Monoclinic TaMo7 from first principles

TaMo7 was derived from TiMo7 (C2/m; itself made from Mo by substitution) by replacing Ti by Ta.

LDA: plane-wave DFT (VASP), gave the structure
MACE-MPA-0: machine-learned potential, relaxed for itself
r2SCAN: meta-GGA DFT (VASP), relaxed for itself

Computing times, on virtual CPUs of a shared server
Method | k-points | Work | Runs | Total CPU time
LDA (VASP) | 8×8×7 | 3 cells of 8 atoms, relaxed | 19 | 70 min
r2SCAN (VASP) | 8×8×7 | 3 cells of 8 atoms, relaxed | 9 | 3.1 h
MACE-MPA-0 | n/a | 3 cells of 8 atoms, relaxed, some with phonons and elastic constants | 100 | 1.3 min
This crystal was computed as one of a series. A total includes any relaxation, mostly from another method's geometry, and further runs for band edges, spin states, other properties or references, whose cells and meshes can differ.

The density of states is a broadened average over interpolated bands, and can be 20% or more from the value at the Fermi level itself.

{"space_group": "C2/m (No. 12)", "abc_angstrom": [5.435, 8.859, 5.416], "angles": [90, 109.47, 90], "sites": [["Ta", "2a", 0, 0, 0], ["Mo", "8j", 0.2517, 0.2516, 0.2508], ["Mo", "2c", 0, 0, 0.5], ["Mo", "2d", 0, 0.5, 0.5], ["Mo", "2b", 0, 0.5, 0]]}

At 0 K, local-orbital RPBE in the program SIESTA finds no imaginary vibration at the zone centre.

Property | Method and value
Formation energy (eV/atom) | LDA gives −0.067, MACE-MPA-0 gives −0.060
Volume per atom (Å³) | LDA gives 15.37, MACE-MPA-0 gives 16.00, r2SCAN gives 15.95
Bulk modulus (GPa) | MACE-MPA-0 gives 311
Density of states at E_F (states/eV per atom) | LDA gives 0.56, r2SCAN gives 0.51
Highest phonon at Γ (cm⁻¹) | MACE-MPA-0 gives 244

It has no band gap in LDA, and the states at the Fermi level are mainly Mo d.